Relaxed structures: WCrGe2Si2

Biaxial strain was applied to WCrGe2Si2 in the (001) plane. Positive strain is tensile. Indices refer to the conventional cell of the ordered crystal (Amm2). On the tetragonal axes of the simpler crystal in which Cr and W aren't told apart, (001) is of the type {001}. The atoms and the rest of the lattice relaxed, so that the only stress is the imposed one.

WCrGe2Si2 (Amm2), +1% biaxial strain in the (001) plane, relaxed in PBE (VASP):
{"group": "Amm2", "cell": {"a": 4.616, "b": 4.619, "c": 7.926}, "sites": [["Cr", "2b", 0.5, 0, 0.504], ["Ge", "2a", 0, 0, 0.3383], ["Ge", "2b", 0.5, 0, 0.8322], ["Si", "2a", 0, 0, 0.6604], ["Si", "2b", 0.5, 0, 0.1615], ["W", "2a", 0, 0, 0.0037]]}

WCrGe2Si2 (Amm2), +2% biaxial strain in the (001) plane, relaxed in PBE (VASP):
{"group": "Amm2", "cell": {"a": 4.662, "b": 4.665, "c": 7.895}, "sites": [["Cr", "2b", 0.5, 0, 0.5034], ["Ge", "2a", 0, 0, 0.3384], ["Ge", "2b", 0.5, 0, 0.832], ["Si", "2a", 0, 0, 0.6607], ["Si", "2b", 0.5, 0, 0.162], ["W", "2a", 0, 0, 0.0035]]}

WCrGe2Si2 (Amm2), +3% biaxial strain in the (001) plane, relaxed in PBE (VASP):
{"group": "Amm2", "cell": {"a": 4.707, "b": 4.711, "c": 7.867}, "sites": [["Cr", "2b", 0.5, 0, 0.5029], ["Ge", "2a", 0, 0, 0.3386], ["Ge", "2b", 0.5, 0, 0.8318], ["Si", "2a", 0, 0, 0.661], ["Si", "2b", 0.5, 0, 0.1625], ["W", "2a", 0, 0, 0.0032]]}

WCrGe2Si2 (Amm2), +3% biaxial strain in the (001) plane, other dimensions held, relaxed in PBE (VASP):
{"group": "Amm2", "cell": {"a": 4.707, "b": 4.711, "c": 7.961}, "sites": [["Cr", "2b", 0.5, 0, 0.5038], ["Ge", "2a", 0, 0, 0.3387], ["Ge", "2b", 0.5, 0, 0.8323], ["Si", "2a", 0, 0, 0.6604], ["Si", "2b", 0.5, 0, 0.1612], ["W", "2a", 0, 0, 0.0036]]}
